Relaxed structures: SnGe4C

In SnGe4C, every Sn atom was replaced by Si or Pb. Each began in the structure of SnGe4C, and the atoms and the lattice relaxed within its symmetry.

SnGe4C (P3m1), relaxed in r2SCAN (our DFT code):
{"group": "P3m1", "cell": {"a": 3.884, "c": 9.692}, "sites": [["C", "1b", "1/3", "2/3", 0.3483], ["Ge", "1a", 0, 0, 0.2914], ["Ge", "1b", "1/3", "2/3", 0.5535], ["Ge", "1c", "2/3", "1/3", 0.6452], ["Ge", "1c", "2/3", "1/3", 0.8946], ["Sn", "1a", 0, 0, 0.017]]}

SnGe4C (P3m1), relaxed in PBEsol (our DFT code):
{"group": "P3m1", "cell": {"a": 3.853, "c": 9.748}, "sites": [["C", "1b", "1/3", "2/3", 0.3471], ["Ge", "1a", 0, 0, 0.2939], ["Ge", "1b", "1/3", "2/3", 0.5509], ["Ge", "1c", "2/3", "1/3", 0.6447], ["Ge", "1c", "2/3", "1/3", 0.8927], ["Sn", "1a", 0, 0, 0.0206]]}

SnGe4C (P3m1), relaxed in LDA (VASP):
{"group": "P3m1", "cell": {"a": 3.84, "c": 9.713}, "sites": [["C", "1b", "1/3", "2/3", 0.3465], ["Ge", "1a", 0, 0, 0.2934], ["Ge", "1b", "1/3", "2/3", 0.5511], ["Ge", "1c", "2/3", "1/3", 0.6451], ["Ge", "1c", "2/3", "1/3", 0.8933], ["Sn", "1a", 0, 0, 0.0207]]}

SnGe4C (P3m1), relaxed in GAM (VASP):
{"group": "P3m1", "cell": {"a": 4.009, "c": 9.949}, "sites": [["C", "1b", "1/3", "2/3", 0.351], ["Ge", "1a", 0, 0, 0.2918], ["Ge", "1b", "1/3", "2/3", 0.5518], ["Ge", "1c", "2/3", "1/3", 0.6444], ["Ge", "1c", "2/3", "1/3", 0.8954], ["Sn", "1a", 0, 0, 0.0156]]}

SnGe4C (P3m1), relaxed in SCAN (VASP):
{"group": "P3m1", "cell": {"a": 3.885, "c": 9.737}, "sites": [["C", "1b", "1/3", "2/3", 0.3476], ["Ge", "1a", 0, 0, 0.2918], ["Ge", "1b", "1/3", "2/3", 0.5531], ["Ge", "1c", "2/3", "1/3", 0.6453], ["Ge", "1c", "2/3", "1/3", 0.8942], ["Sn", "1a", 0, 0, 0.018]]}

SnGe4C (P3m1), relaxed in HSE06 (our DFT code):
{"group": "P3m1", "cell": {"a": 3.873, "c": 9.705}, "sites": [["C", "1b", "1/3", "2/3", 0.3475], ["Ge", "1a", 0, 0, 0.2923], ["Ge", "1b", "1/3", "2/3", 0.5525], ["Ge", "1c", "2/3", "1/3", 0.645], ["Ge", "1c", "2/3", "1/3", 0.8946], ["Sn", "1a", 0, 0, 0.0181]]}

SnGe4C (P3m1), relaxed in HSEsol (our DFT code):
{"group": "P3m1", "cell": {"a": 3.835, "c": 9.632}, "sites": [["C", "1b", "1/3", "2/3", 0.3469], ["Ge", "1a", 0, 0, 0.2923], ["Ge", "1b", "1/3", "2/3", 0.5524], ["Ge", "1c", "2/3", "1/3", 0.6452], ["Ge", "1c", "2/3", "1/3", 0.8943], ["Sn", "1a", 0, 0, 0.0188]]}

SiGe4C (P3m1), relaxed in LDA (VASP):
{"group": "P3m1", "cell": {"a": 3.727, "c": 9.227}, "sites": [["C", "1b", "1/3", "2/3", 0.3353], ["Ge", "1a", 0, 0, 0.2743], ["Ge", "1b", "1/3", "2/3", 0.5505], ["Ge", "1c", "2/3", "1/3", 0.6565], ["Ge", "1c", "2/3", "1/3", 0.9191], ["Si", "1a", 0, 0, 0.0143]]}

SiGe4C (P3m1), relaxed in GAM (VASP):
{"group": "P3m1", "cell": {"a": 3.826, "c": 9.403}, "sites": [["C", "1b", "1/3", "2/3", 0.3375], ["Ge", "1a", 0, 0, 0.272], ["Ge", "1b", "1/3", "2/3", 0.5505], ["Ge", "1c", "2/3", "1/3", 0.6555], ["Ge", "1c", "2/3", "1/3", 0.9218], ["Si", "1a", 0, 0, 0.0127]]}

SiGe4C (P3m1), relaxed in SCAN (VASP):
{"group": "P3m1", "cell": {"a": 3.758, "c": 9.25}, "sites": [["C", "1b", "1/3", "2/3", 0.3361], ["Ge", "1a", 0, 0, 0.2731], ["Ge", "1b", "1/3", "2/3", 0.5522], ["Ge", "1c", "2/3", "1/3", 0.6563], ["Ge", "1c", "2/3", "1/3", 0.9196], ["Si", "1a", 0, 0, 0.0127]]}

SiGe4C (P3m1), relaxed in HSE06 (our DFT code):
{"group": "P3m1", "cell": {"a": 3.743, "c": 9.242}, "sites": [["C", "1b", "1/3", "2/3", 0.3372], ["Ge", "1a", 0, 0, 0.2733], ["Ge", "1b", "1/3", "2/3", 0.5525], ["Ge", "1c", "2/3", "1/3", 0.6554], ["Ge", "1c", "2/3", "1/3", 0.9188], ["Si", "1a", 0, 0, 0.0128]]}

SiGe4C (P3m1), relaxed in HSEsol (our DFT code):
{"group": "P3m1", "cell": {"a": 3.713, "c": 9.18}, "sites": [["C", "1b", "1/3", "2/3", 0.337], ["Ge", "1a", 0, 0, 0.2734], ["Ge", "1b", "1/3", "2/3", 0.5526], ["Ge", "1c", "2/3", "1/3", 0.6556], ["Ge", "1c", "2/3", "1/3", 0.9183], ["Si", "1a", 0, 0, 0.013]]}

PbGe4C (P3m1), unstable to distortion according to a learned potential, relaxed in PBEsol (our DFT code):
{"group": "P3m1", "cell": {"a": 3.293, "c": 12.578}, "sites": [["C", "1b", "1/3", "2/3", 0.3606], ["Ge", "1a", 0, 0, 0.3043], ["Ge", "1b", "1/3", "2/3", 0.5158], ["Ge", "1c", "2/3", "1/3", 0.6442], ["Ge", "1c", "2/3", "1/3", 0.8478], ["Pb", "1a", 0, 0, 0.0773]]}

PbGe4C (P3m1), unstable to distortion according to a learned potential, relaxed in LDA (VASP):
{"group": "P3m1", "cell": {"a": 3.282, "c": 12.525}, "sites": [["C", "1b", "1/3", "2/3", 0.36], ["Ge", "1a", 0, 0, 0.3034], ["Ge", "1b", "1/3", "2/3", 0.5161], ["Ge", "1c", "2/3", "1/3", 0.6453], ["Ge", "1c", "2/3", "1/3", 0.8496], ["Pb", "1a", 0, 0, 0.0757]]}

PbGe4C (P3m1), unstable to distortion according to a learned potential, relaxed in GAM (VASP):
{"group": "P3m1", "cell": {"a": 3.451, "c": 13.349}, "sites": [["C", "1b", "1/3", "2/3", 0.3717], ["Ge", "1a", 0, 0, 0.318], ["Ge", "1b", "1/3", "2/3", 0.5179], ["Ge", "1c", "2/3", "1/3", 0.6269], ["Ge", "1c", "2/3", "1/3", 0.8166], ["Pb", "1a", 0, 0, 0.0988]]}

PbGe4C (P3m1), unstable to distortion according to a learned potential, relaxed in SCAN (VASP):
{"group": "P3m1", "cell": {"a": 3.332, "c": 12.678}, "sites": [["C", "1b", "1/3", "2/3", 0.3633], ["Ge", "1a", 0, 0, 0.3071], ["Ge", "1b", "1/3", "2/3", 0.5183], ["Ge", "1c", "2/3", "1/3", 0.6397], ["Ge", "1c", "2/3", "1/3", 0.84], ["Pb", "1a", 0, 0, 0.0815]]}

PbGe4C (P3m1), unstable to distortion according to a learned potential, relaxed in HSE06 (our DFT code):
{"group": "P3m1", "cell": {"a": 3.34, "c": 12.672}, "sites": [["C", "1b", "1/3", "2/3", 0.3656], ["Ge", "1a", 0, 0, 0.3098], ["Ge", "1b", "1/3", "2/3", 0.5185], ["Ge", "1c", "2/3", "1/3", 0.6361], ["Ge", "1c", "2/3", "1/3", 0.8342], ["Pb", "1a", 0, 0, 0.0858]]}

PbGe4C (P3m1), unstable to distortion according to a learned potential, relaxed in HSEsol (our DFT code):
{"group": "P3m1", "cell": {"a": 3.307, "c": 12.48}, "sites": [["C", "1b", "1/3", "2/3", 0.3642], ["Ge", "1a", 0, 0, 0.3081], ["Ge", "1b", "1/3", "2/3", 0.5187], ["Ge", "1c", "2/3", "1/3", 0.6382], ["Ge", "1c", "2/3", "1/3", 0.8383], ["Pb", "1a", 0, 0, 0.0826]]}

PbGe4C (P3m1), held on the lattice of SnGe4C, relaxed in r2SCAN (our DFT code):
{"group": "P3m1", "cell": {"a": 3.884, "c": 9.693}, "sites": [["C", "1b", "1/3", "2/3", 0.348], ["Ge", "1a", 0, 0, 0.3002], ["Ge", "1b", "1/3", "2/3", 0.5519], ["Ge", "1c", "2/3", "1/3", 0.6406], ["Ge", "1c", "2/3", "1/3", 0.886], ["Pb", "1a", 0, 0, 0.0232]]}

PbGe4C (P3m1), held on the lattice of SnGe4C, relaxed in PBEsol (our DFT code):
{"group": "P3m1", "cell": {"a": 3.853, "c": 9.748}, "sites": [["C", "1b", "1/3", "2/3", 0.3465], ["Ge", "1a", 0, 0, 0.3032], ["Ge", "1b", "1/3", "2/3", 0.5495], ["Ge", "1c", "2/3", "1/3", 0.6398], ["Ge", "1c", "2/3", "1/3", 0.8844], ["Pb", "1a", 0, 0, 0.0266]]}

PbGe4C (P3m1), held on the lattice of SnGe4C, relaxed in LDA (VASP):
{"group": "P3m1", "cell": {"a": 3.84, "c": 9.714}, "sites": [["C", "1b", "1/3", "2/3", 0.3459], ["Ge", "1a", 0, 0, 0.3031], ["Ge", "1b", "1/3", "2/3", 0.5496], ["Ge", "1c", "2/3", "1/3", 0.6399], ["Ge", "1c", "2/3", "1/3", 0.8845], ["Pb", "1a", 0, 0, 0.0271]]}

PbGe4C (P3m1), held on the lattice of SnGe4C, relaxed in GAM (VASP):
{"group": "P3m1", "cell": {"a": 4.009, "c": 9.949}, "sites": [["C", "1b", "1/3", "2/3", 0.3513], ["Ge", "1a", 0, 0, 0.3011], ["Ge", "1b", "1/3", "2/3", 0.5505], ["Ge", "1c", "2/3", "1/3", 0.6396], ["Ge", "1c", "2/3", "1/3", 0.8857], ["Pb", "1a", 0, 0, 0.0218]]}

PbGe4C (P3m1), held on the lattice of SnGe4C, relaxed in SCAN (VASP):
{"group": "P3m1", "cell": {"a": 3.886, "c": 9.735}, "sites": [["C", "1b", "1/3", "2/3", 0.3473], ["Ge", "1a", 0, 0, 0.3003], ["Ge", "1b", "1/3", "2/3", 0.5517], ["Ge", "1c", "2/3", "1/3", 0.6408], ["Ge", "1c", "2/3", "1/3", 0.8862], ["Pb", "1a", 0, 0, 0.0238]]}

PbGe4C (P3m1), held on the lattice of SnGe4C, relaxed in HSE06 (our DFT code):
{"group": "P3m1", "cell": {"a": 3.873, "c": 9.704}, "sites": [["C", "1b", "1/3", "2/3", 0.3483], ["Ge", "1a", 0, 0, 0.2978], ["Ge", "1b", "1/3", "2/3", 0.5522], ["Ge", "1c", "2/3", "1/3", 0.6417], ["Ge", "1c", "2/3", "1/3", 0.8881], ["Pb", "1a", 0, 0, 0.0219]]}

PbGe4C (P3m1), held on the lattice of SnGe4C, relaxed in HSEsol (our DFT code):
{"group": "P3m1", "cell": {"a": 3.834, "c": 9.633}, "sites": [["C", "1b", "1/3", "2/3", 0.3477], ["Ge", "1a", 0, 0, 0.2978], ["Ge", "1b", "1/3", "2/3", 0.552], ["Ge", "1c", "2/3", "1/3", 0.6419], ["Ge", "1c", "2/3", "1/3", 0.888], ["Pb", "1a", 0, 0, 0.0225]]}
